Relaxed structures: Zr3SnO8

In Zr3SnO8, one Zr atom in 12 was replaced by In or Hf. All runs used one cell of 48 atoms, in which the atoms and the lattice relaxed.

Zr3SnO8 (P-43m), relaxed in r2SCAN+D3(BJ):
{"group": "P-43m", "cell": {"a": 5.115}, "sites": [["O", "4e", 0.2222, 0.2222, 0.7778], ["O", "4e", 0.2885, 0.2885, 0.2885], ["Sn", "1a", 0, 0, 0], ["Zr", "3c", 0, 0.5, 0.5]]}

In substituting for Zr in Zr3SnO8 (P-43m), 1 in 12, spin-polarized, relaxed in r2SCAN:
{"group": "I-42m", "cell": {"a": 10.227, "c": 10.428}, "sites": [["In", "2b", 0, 0, 0.5], ["O", "8i", 0.1024, 0.1024, 0.8484], ["O", "8i", 0.1248, 0.1248, 0.3501], ["O", "8i", 0.131, 0.131, 0.6095], ["O", "8i", 0.1395, 0.1395, 0.099], ["O", "16j", 0.1041, 0.3866, 0.6531], ["O", "16j", 0.1251, 0.3587, 0.9018], ["Sn", "8i", 0.2423, 0.2423, 0.4989], ["Zr", "2a", 0, 0, 0], ["Zr", "4c", 0, 0.5, 0], ["Zr", "16j", 0.0034, 0.2494, 0.2446]]}

In substituting for Zr in Zr3SnO8 (P-43m), 1 in 12, spin-polarized, relaxed in PBEsol:
{"group": "I-42m", "cell": {"a": 10.229, "c": 10.269}, "sites": [["In", "2b", 0, 0, 0.5], ["O", "8i", 0.1026, 0.1026, 0.8546], ["O", "8i", 0.1154, 0.1154, 0.3569], ["O", "8i", 0.1382, 0.1382, 0.6196], ["O", "8i", 0.1409, 0.1409, 0.1084], ["O", "16j", 0.1025, 0.3921, 0.6477], ["O", "16j", 0.1318, 0.3591, 0.893], ["Sn", "8i", 0.2446, 0.2446, 0.4994], ["Zr", "2a", 0, 0, 0], ["Zr", "4c", 0, 0.5, 0], ["Zr", "16j", 0.002, 0.2496, 0.2471]]}

In substituting for Zr in Zr3SnO8 (P-43m), 1 in 12, spin-polarized, relaxed in r2SCAN+D3(BJ):
{"group": "I-42m", "cell": {"a": 10.216, "c": 10.336}, "sites": [["In", "2b", 0, 0, 0.5], ["O", "8i", 0.1024, 0.1024, 0.8512], ["O", "8i", 0.1202, 0.1202, 0.3539], ["O", "8i", 0.134, 0.134, 0.6135], ["O", "8i", 0.1406, 0.1406, 0.1032], ["O", "16j", 0.1033, 0.389, 0.6503], ["O", "16j", 0.1284, 0.3586, 0.8978], ["Sn", "8i", 0.2431, 0.2431, 0.4991], ["Zr", "2a", 0, 0, 0], ["Zr", "4c", 0, 0.5, 0], ["Zr", "16j", 0.0029, 0.2495, 0.246]]}

Hf substituting for Zr in Zr3SnO8 (P-43m), 1 in 12, relaxed in r2SCAN:
{"group": "I-42m", "cell": {"a": 10.252, "c": 10.251}, "sites": [["Hf", "2b", 0, 0, 0.5], ["O", "8i", 0.1051, 0.1051, 0.3558], ["O", "8i", 0.1055, 0.1055, 0.8553], ["O", "8i", 0.1382, 0.1382, 0.6098], ["O", "8i", 0.1391, 0.1391, 0.111], ["O", "16j", 0.1056, 0.3942, 0.6444], ["O", "16j", 0.1389, 0.3609, 0.8889], ["Sn", "8i", 0.2498, 0.2498, 0.5], ["Zr", "2a", 0, 0, 0], ["Zr", "4c", 0, 0.5, 0], ["Zr", "16j", 0.0002, 0.2498, 0.2501]]}

Hf substituting for Zr in Zr3SnO8 (P-43m), 1 in 12, relaxed in PBEsol:
{"group": "I-42m", "cell": {"a": 10.218, "c": 10.21}, "sites": [["Hf", "2b", 0, 0, 0.5], ["O", "8i", 0.1053, 0.1053, 0.3562], ["O", "8i", 0.1056, 0.1056, 0.8558], ["O", "8i", 0.1378, 0.1378, 0.611], ["O", "8i", 0.1386, 0.1386, 0.1121], ["O", "16j", 0.1057, 0.3941, 0.644], ["O", "16j", 0.1384, 0.3615, 0.8878], ["Sn", "8i", 0.2498, 0.2498, 0.5], ["Zr", "2a", 0, 0, 0], ["Zr", "4c", 0, 0.5, 0], ["Zr", "16j", 0.0002, 0.2499, 0.2501]]}

Hf substituting for Zr in Zr3SnO8 (P-43m), 1 in 12, relaxed in r2SCAN+D3(BJ):
{"group": "I-42m", "cell": {"a": 10.226, "c": 10.223}, "sites": [["Hf", "2b", 0, 0, 0.5], ["O", "8i", 0.1053, 0.1053, 0.3562], ["O", "8i", 0.1057, 0.1057, 0.8556], ["O", "8i", 0.1381, 0.1381, 0.61], ["O", "8i", 0.139, 0.139, 0.1113], ["O", "16j", 0.1058, 0.3939, 0.6441], ["O", "16j", 0.1389, 0.361, 0.8887], ["Sn", "8i", 0.2498, 0.2498, 0.5], ["Zr", "2a", 0, 0, 0], ["Zr", "4c", 0, 0.5, 0], ["Zr", "16j", 0.0002, 0.2498, 0.2501]]}
